Computed properties of SiMoTa2O8 (P-4m2)

SiMoTa2O8 was built from HfZrTi2O8 (P-4m2; itself made from HfO2 by substitution) by replacing Ti by Ta, then replacing Hf by Si, then replacing Zr by Mo.

PBE: plane-wave DFT (VASP), gave the structure
PET-OMat-S: machine-learned potential, relaxed for itself

Computing times, on virtual CPUs of a shared server
Method | k-points | One run
PBE (VASP) | 9×9×3 | 16 min on 2 CPUs
PET-OMat-S | n/a | under 1 s on 1 CPU
One run is the wall time to compute the 12-atom cell from scratch, at fixed geometry with those k-points, plus any analysis of its bands, orbitals and charges, which differs between methods.

A machine-learned potential finds that this structure, once disturbed, distorts and gains at least 266 meV per atom. The density of states is a broadened average over interpolated bands, and can be 20% or more from the value at the Fermi level itself. The orbitals' densities at the program's own Fermi level add up to more than the PBE density of states. Two such values in three are over 10% too low, and some by half. PBE often misses the gap of magnetic compounds like this one. The spins were started parallel, and another order may lie lower.

Formation energy (eV/atom): PBE gives −2.032
Spin moment per atom (μB): PBE gives 0.25
Volume per atom (Å³): PBE gives 10.49, PET-OMat-S gives 10.62
Density of states within 0.4 eV of E_F (states/eV per atom): PBE gives 0.42

It has no band gap in PBE, and the states at the Fermi level are mainly Ta d and Mo d.

At 0 K, PET-OMat-S finds it unstable, with imaginary vibration at the zone centre (down to 171i cm⁻¹).

data_SiMoTa2O8
_symmetry_space_group_name_H-M 'P-4m2'
_symmetry_Int_Tables_number 115
_cell_length_a 3.479
_cell_length_b 3.479
_cell_length_c 10.395
_cell_angle_alpha 90
_cell_angle_beta 90
_cell_angle_gamma 90
loop_
_atom_site_label
_atom_site_fract_x
_atom_site_fract_y
_atom_site_fract_z
O1 0 0.5 0.3413
O2 0.5 0 0.3999
O3 0.5 0 0.1587
O4 0 0.5 0.0835
Ta1 0.5 0.5 0.2443
Mo1 0 0 0.5
Si1 0 0 0